Crystal record: Zr5NbC3N3 (P3m1)

Zr5NbC3N3 was modelled from Ti5NbC3N3 (P3m1; itself made from TiN by substitution) by replacing Ti by Zr.

Method
We optimised the atoms and lattice with plane-wave PBE in VASP, keeping the symmetry. For comparison we relaxed it with the machine-learned potential MACE-MPA-0.

Computing times, on virtual CPUs of a shared server
Method | k-points | One run
PBE (VASP) | 11×11×2 | 3.3 min on 2 CPUs
r2SCAN (VASP) | 11×11×2 | 4 min on 8 CPUs
MACE-MPA-0 | n/a | under 1 s on 1 CPU
One run is the wall time to compute the 12-atom cell from scratch, at fixed geometry with those k-points, plus any analysis of its bands, orbitals and charges, which differs between methods.

The density of states is a broadened average over interpolated bands, and can be 20% or more from the value at the Fermi level itself. The formation energy's elemental references include diamond-cubic C.

Structure
The crystal is trigonal (P3m1). Its primitive cell in fractional coordinates:
a, b, c = 3.267, 3.267, 16.006 Å; α, β, γ = 90°, 90°, 120°
C 0 0 0.2534
C 0.6667 0.3333 0.5778
C 0.3333 0.6667 0.9154
N 0.6667 0.3333 0.0845
N 0.3333 0.6667 0.4213
N 0 0 0.7467
Zr 0 0 0.9991
Zr 0.3333 0.6667 0.1696
Zr 0.6667 0.3333 0.3367
Zr 0.3333 0.6667 0.6607
Zr 0.6667 0.3333 0.8325
Nb 0 0 0.5022

Properties
Formation energy (eV/atom): PBE gives −1.297, MACE-MPA-0 gives −1.270
Volume per atom (Å³): PBE gives 12.33, MACE-MPA-0 gives 12.36
Bulk modulus (GPa): MACE-MPA-0 gives 259
Density of states within 0.4 eV of E_F (states/eV per atom): PBE gives 0.28

It has no band gap in PBE, and the states at the Fermi level are mainly Zr d and Nb d.

Stability
At 0 K, MACE-MPA-0 finds no imaginary vibration in a supercell of 48 atoms.